Relaxed structures: Y6GaAs2Se3

One point defect at a time was put into Y6GaAs2Se3: Ga-on-Se antisite (site 1 of 2); Y vacancy (next to 2 As, 1 Ga and 3 Se). The perfect cell has 36 atoms. Its lattice was held, and the atoms relaxed.

Y6GaAs2Se3 (C2/m), relaxed in r2SCAN:
{"group": "C2/m", "cell": {"a": 18.005, "b": 4.07, "c": 8.308, "beta": 103.52}, "sites": [["As", "4i", 0.1673, 0.5, 0.3353], ["Ga", "2a", 0, 0, 0], ["Se", "2c", 0, 0, 0.5], ["Se", "4i", 0.1691, 0.5, 0.8319], ["Y", "4i", 0.0015, 0.5, 0.2441], ["Y", "4i", 0.1622, 0, 0.088], ["Y", "4i", 0.1698, 0, 0.5763]]}

Y6GaAs2Se3 (started in C2/m), relaxed in PBEsol (doubtful: it relaxed to a cell whose proportions differ from the given one's by over 8%):
{"group": "P-1", "cell": {"a": 4.013, "b": 8.202, "c": 9.097, "alpha": 76.91, "beta": 77.26, "gamma": 90.0}, "sites": [["As", "2i", 0.3331, 0.6655, 0.3337], ["Ga", "1a", 0, 0, 0], ["Se", "1c", 0, 0.5, 0], ["Se", "2i", 0.3313, 0.1676, 0.3371], ["Y", "2i", 0.1643, 0.0881, 0.6718], ["Y", "2i", 0.1695, 0.5774, 0.6609], ["Y", "2i", 0.4988, 0.7519, 0.0024]]}

A neutral Ga-on-Se antisite (site 1 of 2) in Y6GaAs2Se3 (C2/m), 36-atom cell, relaxed in r2SCAN:
{"group": "P-1", "cell": {"a": 9.252, "b": 10.877, "c": 10.877, "alpha": 111.72, "beta": 94.2, "gamma": 114.87}, "sites": [["As", "2i", 0.3347, 0.7805, 0.4447], ["As", "2i", 0.3348, 0.4455, 0.1094], ["As", "2i", 0.3355, 0.1131, 0.7767], ["Ga", "1a", 0, 0, 0], ["Ga", "1h", 0.5, 0.5, 0.5], ["Ga", "2i", 0.0009, 0.3357, 0.3354], ["Se", "2i", 0.1653, 0.0504, 0.3902], ["Se", "2i", 0.1657, 0.3876, 0.7269], ["Se", "2i", 0.1688, 0.7206, 0.0578], ["Se", "2i", 0.499, 0.1631, 0.1632], ["Y", "2i", 0.0875, 0.8585, 0.5324], ["Y", "2i", 0.0889, 0.1931, 0.8665], ["Y", "2i", 0.0904, 0.5265, 0.2008], ["Y", "2i", 0.2456, 0.9165, 0.9126], ["Y", "2i", 0.2507, 0.2507, 0.2486], ["Y", "2i", 0.2546, 0.5873, 0.5851], ["Y", "2i", 0.4227, 0.3079, 0.6405], ["Y", "2i", 0.4237, 0.9716, 0.3116], ["Y", "2i", 0.4241, 0.6378, 0.9777]]}

A neutral Ga-on-Se antisite (site 1 of 2) in Y6GaAs2Se3 (C2/m), 36-atom cell, relaxed in PBEsol (doubtful: it relaxed to a cell whose proportions differ from the given one's by over 8%):
{"group": "P-1", "cell": {"a": 9.131, "b": 10.722, "c": 10.722, "alpha": 111.69, "beta": 94.26, "gamma": 114.79}, "sites": [["As", "2i", 0.3341, 0.7793, 0.4449], ["As", "2i", 0.3342, 0.4449, 0.1103], ["As", "2i", 0.3346, 0.1123, 0.777], ["Ga", "1a", 0, 0, 0], ["Ga", "1h", 0.5, 0.5, 0.5], ["Ga", "2i", 0.0017, 0.3357, 0.3354], ["Se", "2i", 0.1657, 0.0518, 0.3898], ["Se", "2i", 0.1662, 0.3881, 0.7256], ["Se", "2i", 0.1683, 0.7209, 0.0571], ["Se", "2i", 0.499, 0.1636, 0.1638], ["Y", "2i", 0.0872, 0.8603, 0.5304], ["Y", "2i", 0.0887, 0.1951, 0.8647], ["Y", "2i", 0.0901, 0.5283, 0.1988], ["Y", "2i", 0.2491, 0.9172, 0.9141], ["Y", "2i", 0.2516, 0.2494, 0.248], ["Y", "2i", 0.2551, 0.5884, 0.5869], ["Y", "2i", 0.4213, 0.3058, 0.6416], ["Y", "2i", 0.4224, 0.9717, 0.311], ["Y", "2i", 0.4229, 0.6375, 0.9768]]}

A neutral Y vacancy (next to 2 As, 1 Ga and 3 Se) in Y6GaAs2Se3 (C2/m), 36-atom cell, relaxed in r2SCAN:
35
Lattice="-1.9413 4.0696 8.0784 -9.0023 6.1043 0.0005 -9.0023 -6.1043 0.0005" pbc="T T T"
Ga -17.919 0.003 0.015
Y -6.251 -2.104 0.717
Y -6.25 2.102 0.713
Se -12.326 0.002 1.374
Se -3.37 2.034 1.367
Se -12.373 4.068 1.366
Y -9.438 -4.057 2.017
Y -9.467 0.001 1.969
Y -9.437 4.056 2.014
As -6.644 -0.006 2.693
As -15.671 2.041 2.72
As -6.663 4.074 2.713
Y -12.929 -2.01 3.389
Y -3.893 0.002 3.43
Y -12.93 2.008 3.389
Se -9.989 -2.026 4.038
Se -9.99 2.039 4.038
Se -9.983 6.092 4.038
Y -7.063 6.111 4.623
Y -7.067 2.033 4.659
Y -16.086 4.066 4.697
As -13.297 0.001 5.379
As -4.287 2.04 5.372
As -13.299 4.062 5.369
Y -10.473 0.014 6.073
Y -10.498 4.068 6.109
Y -10.468 8.129 6.075
Se -7.573 0.032 6.678
Se -16.578 1.996 6.677
Se -7.545 4.07 6.748
Y -13.738 2.053 7.384
Y -4.648 4.069 7.386
Y -13.731 6.086 7.381
Ga -10.953 2.011 8.074
Ga -10.95 6.127 8.073

A neutral Y vacancy (next to 2 As, 1 Ga and 3 Se) in Y6GaAs2Se3 (C2/m), 36-atom cell, relaxed in PBEsol (doubtful: it relaxed to a cell whose proportions differ from the given one's by over 8%):
35
Lattice="-1.9084 4.0132 7.9765 -8.8727 6.0197 -0.0051 -8.8727 -6.0197 -0.0051" pbc="T T T"
Ga -17.566 0.001 0.038
Y -6.128 -2.065 0.699
Y -6.129 2.064 0.7
Se -12.179 0.002 1.337
Se -3.31 2.005 1.342
Se -12.182 4.012 1.335
Y -9.326 -3.991 2.029
Y -9.352 0.002 1.965
Y -9.324 3.989 2.026
As -6.56 -0.004 2.645
As -15.449 1.974 2.633
As -6.572 4.05 2.64
Y -12.731 -1.983 3.336
Y -12.733 1.981 3.332
Y -3.833 0 3.372
Se -9.847 -1.993 3.983
Se -9.846 2.007 3.983
Se -9.837 6.006 3.985
Y -6.968 2.009 4.598
Y -15.853 4.003 4.612
Y -6.969 6.027 4.588
As -13.096 0.002 5.317
As -4.218 2.013 5.311
As -13.099 4.003 5.296
Y -10.304 0.022 5.957
Y -10.328 4.012 6
Y -10.302 8.007 5.955
Se -7.476 0.007 6.6
Se -16.355 2.002 6.61
Se -7.425 4.013 6.667
Y -13.569 2.027 7.282
Y -4.576 4.012 7.3
Y -13.565 6.001 7.276
Ga -10.793 1.981 7.969
Ga -10.791 6.046 7.965
